Relaxed structures: TiV2Mo

The amount of Ag in TiV2Mo was varied, by putting it in place of one Mo atom in cells of 32 and 16 atoms. In each cell the atoms and the lattice relaxed.

TiV2Mo (F-43m), relaxed in PBEsol (our DFT code):
{"group": "F-43m", "cell": {"a": 6.1}, "sites": [["Mo", "4d", 0.25, 0.25, 0.75], ["Ti", "4a", 0, 0, 0], ["V", "4b", 0, 0, 0.5], ["V", "4c", 0.25, 0.25, 0.25]]}

TiV2Mo (F-43m), relaxed in AM05 (VASP):
{"group": "F-43m", "cell": {"a": 6.096}, "sites": [["Mo", "4d", 0.25, 0.25, 0.75], ["Ti", "4a", 0, 0, 0], ["V", "4b", 0, 0, 0.5], ["V", "4c", 0.25, 0.25, 0.25]]}

TiV2Mo (F-43m), relaxed in HSE06 (our DFT code):
{"group": "F-43m", "cell": {"a": 6.126}, "sites": [["Mo", "4d", 0.25, 0.25, 0.75], ["Ti", "4a", 0, 0, 0], ["V", "4b", 0, 0, 0.5], ["V", "4c", 0.25, 0.25, 0.25]]}

Ag substituting for Mo in TiV2Mo (F-43m), 12.5% Ag, relaxed in r2SCAN (our DFT code):
{"group": "F-43m", "cell": {"a": 12.326}, "sites": [["Ag", "4a", 0, 0, 0], ["Mo", "4b", 0, 0, 0.5], ["Mo", "24g", 0.0002, 0.25, 0.75], ["Ti", "16e", 0.1247, 0.1247, 0.6247], ["Ti", "16e", 0.1271, 0.1271, 0.1271], ["V", "4c", 0.25, 0.25, 0.25], ["V", "4d", 0.25, 0.25, 0.75], ["V", "16e", 0.1244, 0.1244, 0.3756], ["V", "16e", 0.1304, 0.1304, 0.8696], ["V", "24f", 0, 0, 0.2533]]}

Ag substituting for Mo in TiV2Mo (F-43m), 12.5% Ag, relaxed in PBEsol (our DFT code):
{"group": "F-43m", "cell": {"a": 12.221}, "sites": [["Ag", "4a", 0, 0, 0], ["Mo", "4b", 0, 0, 0.5], ["Mo", "24g", 0.0003, 0.25, 0.75], ["Ti", "16e", 0.1246, 0.1246, 0.6246], ["Ti", "16e", 0.1272, 0.1272, 0.1272], ["V", "4c", 0.25, 0.25, 0.25], ["V", "4d", 0.25, 0.25, 0.75], ["V", "16e", 0.1245, 0.1245, 0.3755], ["V", "16e", 0.1302, 0.1302, 0.8698], ["V", "24f", 0, 0, 0.2523]]}

Ag substituting for Mo in TiV2Mo (F-43m), 12.5% Ag, relaxed in HSE06 (our DFT code):
{"group": "F-43m", "cell": {"a": 12.291}, "sites": [["Ag", "4a", 0, 0, 0], ["Mo", "4b", 0, 0, 0.5], ["Mo", "24g", 0.0011, 0.25, 0.25], ["Ti", "16e", 0.1261, 0.1261, 0.1261], ["Ti", "16e", 0.1274, 0.1274, 0.6274], ["V", "4c", 0.25, 0.25, 0.25], ["V", "4d", 0.25, 0.25, 0.75], ["V", "16e", 0.1253, 0.1253, 0.3747], ["V", "16e", 0.1317, 0.1317, 0.8683], ["V", "24f", 0, 0, 0.2604]]}

Ag substituting for Mo in TiV2Mo (F-43m), 25% Ag, relaxed in r2SCAN (our DFT code):
{"group": "P-43m", "cell": {"a": 6.165}, "sites": [["Ag", "1b", 0.5, 0.5, 0.5], ["Mo", "3d", 0, 0, 0.5], ["Ti", "4e", 0.2473, 0.2473, 0.7527], ["V", "1a", 0, 0, 0], ["V", "3c", 0, 0.5, 0.5], ["V", "4e", 0.2406, 0.2406, 0.2406]]}

Ag substituting for Mo in TiV2Mo (F-43m), 25% Ag, relaxed in PBEsol (our DFT code):
{"group": "P-43m", "cell": {"a": 6.114}, "sites": [["Ag", "1b", 0.5, 0.5, 0.5], ["Mo", "3d", 0, 0, 0.5], ["Ti", "4e", 0.2472, 0.2472, 0.7528], ["V", "1a", 0, 0, 0], ["V", "3c", 0, 0.5, 0.5], ["V", "4e", 0.2409, 0.2409, 0.2409]]}

Ag substituting for Mo in TiV2Mo (F-43m), 25% Ag, relaxed in AM05 (VASP):
{"group": "P-43m", "cell": {"a": 6.11}, "sites": [["Ag", "1b", 0.5, 0.5, 0.5], ["Mo", "3d", 0, 0, 0.5], ["Ti", "4e", 0.2472, 0.2472, 0.7528], ["V", "1a", 0, 0, 0], ["V", "3c", 0, 0.5, 0.5], ["V", "4e", 0.241, 0.241, 0.241]]}

Ag substituting for Mo in TiV2Mo (F-43m), 25% Ag, relaxed in HSE06 (our DFT code):
{"group": "P-43m", "cell": {"a": 6.141}, "sites": [["Ag", "1b", 0.5, 0.5, 0.5], ["Mo", "3d", 0, 0, 0.5], ["Ti", "4e", 0.2471, 0.2471, 0.7529], ["V", "1a", 0, 0, 0], ["V", "3c", 0, 0.5, 0.5], ["V", "4e", 0.2399, 0.2399, 0.2399]]}

Ag substituting for Mo in TiV2Mo (F-43m), 25% Ag, relaxed in LDA (CP2K):
{"group": "P-43m", "cell": {"a": 6.056}, "sites": [["Ag", "1b", 0.5, 0.5, 0.5], ["Mo", "3d", 0, 0, 0.5], ["Ti", "4e", 0.2475, 0.2475, 0.7525], ["V", "1a", 0, 0, 0], ["V", "3c", 0, 0.5, 0.5], ["V", "4e", 0.241, 0.241, 0.241]]}
